Trigonal Cd4Zn3S7 from first principles

The starting structure is that of CdS (F-43m), with 3/7 of the Cd replaced by Zn in one ordered arrangement.

r2SCAN: meta-GGA DFT (our DFT code), gave the structure
HSE06: hybrid DFT (our DFT code), at the r2SCAN geometry

Computing times, on virtual CPUs of a shared AMD EPYC server
Method | k-points | One run
r2SCAN (our DFT code) | 7×7×7 | 1.9 min on 2 CPUs
SCAN+rVV10 (VASP) | 7×7×7 | not given
HSE06 (our DFT code) | 4×4×4 | 70 s on 4 CPUs
revPBE0+SOC (our DFT code) | 4×4×4 | 4.2 min on 16 CPUs
One run is the wall time to compute the 14-atom cell from scratch, at fixed geometry with those k-points, plus any analysis of its bands, orbitals and charges, which differs between methods.

The formation energy's elemental references include the S8 molecule. For the thermal conductivity, force constants were fitted to randomly displaced supercells, with k-meshes of their own, for the phonons' Boltzmann equation with three-phonon, four-phonon and isotope scattering. The crystal is perfect, ordered and at its 0 K volume, and conduction and scattering by electrons are left out. With r2SCAN or PBEsol, half of about 90 measured crystals came within a fifth and nine in ten within a factor of 2, not counting the softest and most anharmonic, for which no value is given. A random alloy can conduct several times less than an ordered one, and tens of times less if its masses differ widely. A learned potential lacks long-range dipole forces, and is typically 10 to 25% from DFT.

The crystal is trigonal (R3m). Its primitive cell in POSCAR format:
Cd4Zn3S7
1.0
-3.9909 0 0
1.9954 -3.4562 0
1.9954 1.1521 23.1388
S Zn Cd
7 3 4
Direct
0.9351 0.9676 0.9027
0.5004 0.2502 0.7506
0.0801 0.54 0.6201
0.6458 0.8229 0.4686
0.2111 0.1055 0.3166
0.776 0.388 0.1641
0.3553 0.6777 0.033
0.0021 0.001 0.0031
0.147 0.5735 0.7205
0.4225 0.7112 0.1337
0.5734 0.2867 0.8601
0.7184 0.8592 0.5777
0.2838 0.1419 0.4257
0.849 0.4245 0.2736

Property | r2SCAN | HSE06
Band gap (eV) | 1.71 | 2.31
Formation energy (eV/atom) | −0.866 | n/a
Volume per atom (Å³) | 22.80 | n/a
Mean lattice thermal conductivity at 300 K (W/(m K)) | 6.44 | n/a

In r2SCAN the gap is direct; the valence edge is mainly S p; the conduction edge is mainly Cd s, S s and Zn s. revPBE0 typically makes a semiconductor's gap 0.6 eV too wide. The hybrid revPBE0+SOC in our DFT code disagrees on the band gap, giving 3.07 eV.

At 0 K, r2SCAN finds no imaginary vibration at the zone centre.